Computed properties of Pt4ZrSTe9 (Cm)

Pt4ZrSTe9 was built from Hf4ZrSTe9 (Cm; itself made from HfTe2 by substitution) by replacing Hf by Pt.

The geometry is from r2SCAN+rVV10 (our DFT code, 500 eV cutoff) under symmetry constraints. Single-point runs followed with the hybrid HSE06 (our DFT code) and optB88-vdW (VASP). Values from rVV10 (our DFT code) follow a separate relaxation.

Computing times, on virtual CPUs of a shared AMD EPYC server
Method | k-points | One run
r2SCAN+rVV10 (our DFT code) | 7×3×7 | 3.2 min on 2 CPUs
r2SCAN+rVV10 (VASP) | 7×3×7 | not given
rVV10 (our DFT code) | 7×3×7 | 2.2 min on 2 CPUs
optB88-vdW (VASP) | 7×3×7 | not given
OFR2 (VASP) | 7×3×7 | not given
r2SCAN (our DFT code) | 7×3×7 | 2.7 min on 2 CPUs
HSE06 (our DFT code) | 7×3×7 | 3.3 min on 16 CPUs
HSE06 (VASP) | 8×4×8 | not given
One run is the wall time to compute the 15-atom cell from scratch, at fixed geometry with those k-points, plus any analysis of its bands, orbitals and charges, which differs between methods. HSE06 (VASP) takes its exact exchange from every second k-point along each axis.

The formation energy's elemental references include the S8 molecule. HSE06 tends to make a metal's bands too wide and its moments too large, so a GGA is often nearer to measurement. The density of states is a broadened average over interpolated bands, and can be 20% or more from the value at the Fermi level itself.

The crystal is monoclinic (Cm). Its primitive cell in extended XYZ format, in Å:
15
Lattice="0 3.9533 0 -2.3499 0 8.584 11.6473 -1.9766 -0.9181" pbc="T T T"
S 2.143 0 7.424
Zr 2.803 0 5.093
Te -0.95 0 6.184
Te 7.793 0 3.366
Te 1.266 1.977 3.724
Te 10.457 1.977 1.377
Te 4.312 0 2.496
Te 1.869 1.977 0.603
Te 7.006 1.977 0.415
Te 7.7 0 7.042
Te 4.96 1.977 5.495
Pt -2.211 0 8.564
Pt 0.782 1.977 6.65
Pt 6.042 1.977 2.972
Pt 8.761 0 0.84

Property | r2SCAN+rVV10 | HSE06 | rVV10 | optB88-vdW
Formation energy (eV/atom) | −0.553 | n/a | −0.457 | n/a
Volume per atom (Å³) | 25.78 | n/a | 26.89 | n/a
Density of states within 0.4 eV of E_F (states/eV per atom) | 0.25 | 0.17 | 0.34 | 0.30

It has no band gap in r2SCAN+rVV10. It has none in HSE06 either.